Crystal record: ZrSe2Cl2 (P-1)

The starting structure is a calculated one from the Alexandria database (agm002142593).

How was it computed?
r2SCAN+D3(BJ): meta-GGA DFT (our DFT code), gave the structure
HSE06+D3: hybrid DFT (VASP), relaxed for itself
rVV10: plane-wave DFT (our DFT code), relaxed for itself

Computing times, on virtual CPUs of a shared Intel Xeon server
Method | k-points | One run
r2SCAN+D3(BJ) (our DFT code) | 5×5×4 | 2.9 min on 1 CPU
r2SCAN+D3(BJ) (VASP) | 5×5×4 | not given
rVV10 (our DFT code) | 5×5×4 | 89 s on 1 CPU
GLLB-SC (GPAW) | 5×5×4 | not given
HLE17 (VASP) | 5×5×4 | not given
HSE06+D3 (VASP) | 2×2×2 | not given
HISS+SOC (our DFT code) | 3×3×3 | 5.5 min on 4 CPUs
One run is the wall time to compute the 10-atom cell from scratch, at fixed geometry with those k-points, plus any analysis of its bands, orbitals and charges, which differs between methods. Semilocal runs correct the energies, forces and stresses of HSE06+D3 (VASP) for a coarse k-mesh, and a single run's time leaves them out.

HSE06+D3 (VASP): In tests on layered crystals, this functional mostly had a layer's own lattice within 1%, but put the layers 2 to 3% too far apart. The HSE06+D3 k-mesh is coarse, which can put its gap about 0.1 eV off.

Where are the atoms?
The crystal is triclinic (P-1). Its primitive cell in POSCAR format:
ZrSe2Cl2
1.0
6.4845 0.0107 0.0213
3.2484 6.1094 -0.0494
2.6653 1.6014 6.4373
Cl Se Zr
4 4 2
Direct
0.1693 0.9871 0.7696
0.8307 0.0129 0.2304
0.4036 0.873 0.2308
0.5964 0.127 0.7692
0.0927 0.5831 0.6697
0.9073 0.4169 0.3303
0.2617 0.4672 0.1266
0.7383 0.5328 0.8734
0.1435 0.2105 0.9999
0.8565 0.7895 0.0001

What does the calculation predict?
Property | r2SCAN+D3(BJ) | HSE06+D3 | rVV10
Band gap (eV) | 1.56 | 2.20 | 1.21
Formation energy (eV/atom) | −1.577 | n/a | −1.420
Volume per atom (Å³) | 25.51 | 26.09 | 25.81
Bulk modulus (GPa) | n/a | n/a | 27
Harmonic-mean hole mass (m_e) | 2.30 | n/a | n/a

In r2SCAN+D3(BJ) the gap is nearly direct; the valence edge is mainly Se p; the conduction edge is mainly Zr d. The machine-learned potential PET-OMAD-S+D3(BJ) disagrees on the volume per atom, giving 23.07 Å³.

What is known of its stability?
At 0 K, r2SCAN+D3(BJ) finds no imaginary vibration at the zone centre.